Crystal record: Sn2PbSi5 (Cmm2)

Sn2PbSi5 was built from Sn2GeSi5 (Cmm2; itself made from GeSi7 by substitution) by replacing Ge by Pb.

How was it computed?
We optimised the atoms and lattice with plane-wave PBE in VASP, keeping the symmetry. For comparison we relaxed it with the machine-learned potential PET-OMat-S.

Computing times, on virtual CPUs of a shared server
Method | k-points | One run
PBE (VASP) | 6×6×6 | 5 min on 1 CPU
r2SCAN (VASP) | 6×6×6 | 2.7 min on 6 CPUs
PET-OMat-S | n/a | under 1 s on 1 CPU
One run is the wall time to compute the 8-atom cell from scratch, at fixed geometry with those k-points, plus any analysis of its bands, orbitals and charges, which differs between methods.

The density of states is a broadened average over interpolated bands, and can be 20% or more from the value at the Fermi level itself.

What does the calculation predict?
Property | PBE | PET-OMat-S
Formation energy (eV/atom) | 0.240 | 0.238
Volume per atom (Å³) | 26.23 | 26.21
Bulk modulus (GPa) | n/a | 57
Density of states at E_F (states/eV per atom) | 0.08 | n/a

It has no band gap in PBE. Local-orbital LDA in the program CP2K disagrees on the volume per atom, giving 24.35 Å³.

What is known of its stability?
At 0 K, PET-OMat-S finds no imaginary vibration in a supercell of 64 atoms. In PBE it is unstable against its elements.

Where are the atoms?
data_Sn2PbSi5
_symmetry_space_group_name_H-M 'Cmm2'
_symmetry_Int_Tables_number 35
_cell_length_a 8.304
_cell_length_b 8.443
_cell_length_c 5.986
_cell_angle_alpha 90
_cell_angle_beta 90
_cell_angle_gamma 90
loop_
_atom_site_label
_atom_site_fract_x
_atom_site_fract_y
_atom_site_fract_z
Si1 0 0.5 0.975
Si2 0.25 0.25 0.5233
Si3 0 0.2661 0.7375
Pb1 0 0 0.9715
Sn1 0.2622 0 0.2659